Relaxed structures: Sc3InN4

A uniaxial stress strained Sc3InN4 along [001]. Positive strain is tensile. Indices refer to the conventional cell of the ordered crystal (Cmmm). On the cubic axes of the simpler crystal in which Sc and In aren't told apart, [001] is of the type <110>. The atoms and the rest of the lattice relaxed, so that the only stress is the imposed one.

Sc3InN4 (Cmmm), -2% uniaxial strain along [001], relaxed in PBE (Quantum ESPRESSO):
{"group": "Cmmm", "cell": {"a": 6.426, "b": 9.223, "c": 3.166}, "sites": [["In", "2a", 0, 0, 0], ["N", "4h", 0.242, 0.5, 0.5], ["N", "4i", 0, 0.2574, 0], ["Sc", "2b", 0, 0.5, 0], ["Sc", "4f", 0.25, 0.25, 0.5]]}

Sc3InN4 (Cmmm), -1% uniaxial strain along [001], relaxed in PBE (Quantum ESPRESSO):
{"group": "Cmmm", "cell": {"a": 6.419, "b": 9.193, "c": 3.198}, "sites": [["In", "2a", 0, 0, 0], ["N", "4h", 0.2418, 0.5, 0.5], ["N", "4i", 0, 0.2573, 0], ["Sc", "2b", 0, 0.5, 0], ["Sc", "4f", 0.25, 0.25, 0.5]]}

Sc3InN4 (Cmmm), +1% uniaxial strain along [001], relaxed in PBE (Quantum ESPRESSO):
{"group": "Cmmm", "cell": {"a": 6.409, "b": 9.13, "c": 3.263}, "sites": [["In", "2a", 0, 0, 0], ["N", "4h", 0.2413, 0.5, 0.5], ["N", "4i", 0, 0.2569, 0], ["Sc", "2b", 0, 0.5, 0], ["Sc", "4f", 0.25, 0.25, 0.5]]}

Sc3InN4 (Cmmm), +2% uniaxial strain along [001], relaxed in PBE (Quantum ESPRESSO):
{"group": "Cmmm", "cell": {"a": 6.407, "b": 9.097, "c": 3.295}, "sites": [["In", "2a", 0, 0, 0], ["N", "4h", 0.241, 0.5, 0.5], ["N", "4i", 0, 0.2567, 0], ["Sc", "2b", 0, 0.5, 0], ["Sc", "4f", 0.25, 0.25, 0.5]]}

Sc3InN4 (Cmmm), +2% uniaxial strain along [001], other dimensions held, relaxed in PBE (Quantum ESPRESSO):
{"group": "Cmmm", "cell": {"a": 6.413, "b": 9.162, "c": 3.295}, "sites": [["In", "2a", 0, 0, 0], ["N", "4h", 0.2413, 0.5, 0.5], ["N", "4i", 0, 0.2571, 0], ["Sc", "2b", 0, 0.5, 0], ["Sc", "4f", 0.25, 0.25, 0.5]]}
